Relaxed structures: WSSe

Biaxial strain was applied to WSSe in the (0001) plane. Positive strain is tensile. The atoms and the rest of the lattice relaxed, so that the only stress is the imposed one.

WSSe (P3m1), +0.8% biaxial strain in the (0001) plane, relaxed in PBE+D3(BJ) (GPAW):
{"group": "P3m1", "cell": {"a": 3.239, "c": 24.828}, "sites": [["S", "1b", "1/3", "2/3", 0.3095], ["S", "1b", "1/3", "2/3", 0.434], ["S", "1b", "1/3", "2/3", 0.9424], ["S", "1c", "2/3", "1/3", 0.1923], ["Se", "1b", "1/3", "2/3", 0.8118], ["Se", "1c", "2/3", "1/3", 0.0617], ["Se", "1c", "2/3", "1/3", 0.5533], ["Se", "1c", "2/3", "1/3", 0.6902], ["W", "1b", "1/3", "2/3", 0.1306], ["W", "1b", "1/3", "2/3", 0.6218], ["W", "1c", "2/3", "1/3", 0.3718], ["W", "1c", "2/3", "1/3", 0.8807]]}

WSSe (P3m1), +1.6% biaxial strain in the (0001) plane, relaxed in PBE+D3(BJ) (GPAW):
{"group": "P3m1", "cell": {"a": 3.264, "c": 24.762}, "sites": [["S", "1b", "1/3", "2/3", 0.3097], ["S", "1b", "1/3", "2/3", 0.4339], ["S", "1b", "1/3", "2/3", 0.9422], ["S", "1c", "2/3", "1/3", 0.1921], ["Se", "1b", "1/3", "2/3", 0.8119], ["Se", "1c", "2/3", "1/3", 0.0619], ["Se", "1c", "2/3", "1/3", 0.5535], ["Se", "1c", "2/3", "1/3", 0.69], ["W", "1b", "1/3", "2/3", 0.1306], ["W", "1b", "1/3", "2/3", 0.6218], ["W", "1c", "2/3", "1/3", 0.3718], ["W", "1c", "2/3", "1/3", 0.8806]]}

WSSe (P3m1), +2.4% biaxial strain in the (0001) plane, relaxed in PBE+D3(BJ) (GPAW):
{"group": "P3m1", "cell": {"a": 3.29, "c": 24.693}, "sites": [["S", "1b", "1/3", "2/3", 0.3098], ["S", "1b", "1/3", "2/3", 0.4337], ["S", "1b", "1/3", "2/3", 0.942], ["S", "1c", "2/3", "1/3", 0.1919], ["Se", "1b", "1/3", "2/3", 0.8121], ["Se", "1c", "2/3", "1/3", 0.0621], ["Se", "1c", "2/3", "1/3", 0.5537], ["Se", "1c", "2/3", "1/3", 0.6898], ["W", "1b", "1/3", "2/3", 0.1306], ["W", "1b", "1/3", "2/3", 0.6218], ["W", "1c", "2/3", "1/3", 0.3718], ["W", "1c", "2/3", "1/3", 0.8807]]}

WSSe (P3m1), +2.4% biaxial strain in the (0001) plane, other dimensions held, relaxed in PBE+D3(BJ) (GPAW):
{"group": "P3m1", "cell": {"a": 3.29, "c": 24.896}, "sites": [["S", "1b", "1/3", "2/3", 0.3103], ["S", "1b", "1/3", "2/3", 0.4332], ["S", "1b", "1/3", "2/3", 0.9415], ["S", "1c", "2/3", "1/3", 0.1914], ["Se", "1b", "1/3", "2/3", 0.8126], ["Se", "1c", "2/3", "1/3", 0.0625], ["Se", "1c", "2/3", "1/3", 0.5543], ["Se", "1c", "2/3", "1/3", 0.6894], ["W", "1b", "1/3", "2/3", 0.1305], ["W", "1b", "1/3", "2/3", 0.6219], ["W", "1c", "2/3", "1/3", 0.3718], ["W", "1c", "2/3", "1/3", 0.8806]]}
